Relaxed structures: Ba8CuPt15

A second Cu atom was put on Pt sites at different distances from the first, in Cu-doped BaPt2. All runs used one cell of 24 atoms, in which the atoms and the lattice relaxed.

Ba8CuPt15 (R-3m), relaxed in r2SCAN:
{"group": "R-3m", "cell": {"a": 11.318, "c": 13.746}, "sites": [["Ba", "6c", 0, 0, 0.3746], ["Ba", "18h", 0.0019, 0.501, 0.3753], ["Cu", "3a", 0, 0, 0], ["Pt", "9e", 0, 0.5, 0], ["Pt", "18g", 0, 0.2506, 0.5], ["Pt", "18h", 0.0827, 0.1654, 0.1625]]}

Ba8CuPt15 (R-3m), relaxed in PBEsol:
{"group": "R-3m", "cell": {"a": 11.178, "c": 13.586}, "sites": [["Ba", "6c", 0, 0, 0.3748], ["Ba", "18h", 0.0014, 0.5007, 0.3753], ["Cu", "3a", 0, 0, 0], ["Pt", "9e", 0, 0.5, 0], ["Pt", "18g", 0, 0.2506, 0.5], ["Pt", "18h", 0.0827, 0.1654, 0.1634]]}

Ba4CuPt7 (Cmm2), close pair, relaxed in r2SCAN:
{"group": "Cmm2", "cell": {"a": 11.252, "b": 11.344, "c": 7.948}, "sites": [["Ba", "2a", 0, 0, 0.2551], ["Ba", "2b", 0, 0.5, 0.2499], ["Ba", "4c", 0.25, 0.25, 0.7483], ["Ba", "4d", 0.249, 0.5, 0.4977], ["Ba", "4e", 0, 0.2528, 0.001], ["Cu", "4d", 0.1261, 0, 0.8755], ["Pt", "4d", 0.1287, 0.5, 0.8722], ["Pt", "4e", 0, 0.1222, 0.6367], ["Pt", "4e", 0, 0.3741, 0.626], ["Pt", "8f", 0.1249, 0.2491, 0.3751], ["Pt", "8f", 0.2461, 0.1242, 0.12]]}

Ba4CuPt7 (Cmm2), close pair, relaxed in PBEsol:
{"group": "Cmm2", "cell": {"a": 11.125, "b": 11.194, "c": 7.85}, "sites": [["Ba", "2a", 0, 0, 0.2541], ["Ba", "2b", 0, 0.5, 0.2502], ["Ba", "4c", 0.25, 0.25, 0.7489], ["Ba", "4d", 0.2492, 0.5, 0.4982], ["Ba", "4e", 0, 0.2521, 0.0006], ["Cu", "4d", 0.1258, 0, 0.8748], ["Pt", "4d", 0.128, 0.5, 0.873], ["Pt", "4e", 0, 0.1226, 0.6346], ["Pt", "4e", 0, 0.3742, 0.6261], ["Pt", "8f", 0.1249, 0.249, 0.3751], ["Pt", "8f", 0.2469, 0.1243, 0.1207]]}

Ba4CuPt7 (C2221), middle pair, relaxed in r2SCAN:
{"group": "C222_1", "cell": {"a": 11.178, "b": 11.347, "c": 7.989}, "sites": [["Ba", "8c", 0.1259, 0.3764, 0.6238], ["Ba", "8c", 0.1261, 0.1266, 0.3738], ["Cu", "4b", 0, 0.1249, 0.75], ["Pt", "4a", 0.1189, 0, 0], ["Pt", "4a", 0.1259, 0.5, 0], ["Pt", "4b", 0, 0.3749, 0.25], ["Pt", "8c", 0.1218, 0.2489, 0.9961], ["Pt", "8c", 0.2447, 0.1247, 0.7473]]}

Ba4CuPt7 (C2221), middle pair, relaxed in PBEsol:
{"group": "C222_1", "cell": {"a": 11.055, "b": 11.196, "c": 7.889}, "sites": [["Ba", "8c", 0.1257, 0.376, 0.6243], ["Ba", "8c", 0.1257, 0.1262, 0.3739], ["Cu", "4b", 0, 0.1248, 0.75], ["Pt", "4a", 0.1201, 0, 0], ["Pt", "4a", 0.1259, 0.5, 0], ["Pt", "4b", 0, 0.3748, 0.25], ["Pt", "8c", 0.1226, 0.249, 0.9971], ["Pt", "8c", 0.2454, 0.1246, 0.7478]]}

Ba4CuPt7 (P2/m), far pair, relaxed in r2SCAN:
{"group": "P2/m", "cell": {"a": 5.621, "b": 5.673, "c": 7.945, "beta": 91.27}, "sites": [["Ba", "2m", 0.2467, 0, 0.8773], ["Ba", "2n", 0.2469, 0.5, 0.6265], ["Cu", "1g", 0.5, 0, 0.5], ["Pt", "1b", 0, 0.5, 0], ["Pt", "1c", 0, 0, 0.5], ["Pt", "1e", 0.5, 0.5, 0], ["Pt", "4o", 0.2584, 0.2482, 0.2555]]}

Ba4CuPt7 (P2/m), far pair, relaxed in PBEsol:
{"group": "P2/m", "cell": {"a": 5.554, "b": 5.598, "c": 7.851, "beta": 91.05}, "sites": [["Ba", "2m", 0.2477, 0, 0.8769], ["Ba", "2n", 0.2473, 0.5, 0.626], ["Cu", "1g", 0.5, 0, 0.5], ["Pt", "1b", 0, 0.5, 0], ["Pt", "1c", 0, 0, 0.5], ["Pt", "1e", 0.5, 0.5, 0], ["Pt", "4o", 0.2569, 0.2485, 0.2548]]}
